Relaxed structures: WTe2

A second layer was laid on a sheet of WTe2, in different stackings. The atoms and the in-plane lattice relaxed, and the threefold axis kept the layers from sliding.

A sheet of WTe2, two layers, parallel, Te over Te, relaxed in rev-vdW-DF2 (Quantum ESPRESSO):
6
Lattice="3.5351 0 0 -1.7676 3.0615 0 0 0 23.9638" pbc="T T F"
Te 0 0 6.233
W 1.768 1.021 8.049
Te 0 0 9.868
Te 0 0 14.096
W 1.768 1.021 15.914
Te 0 0 17.731
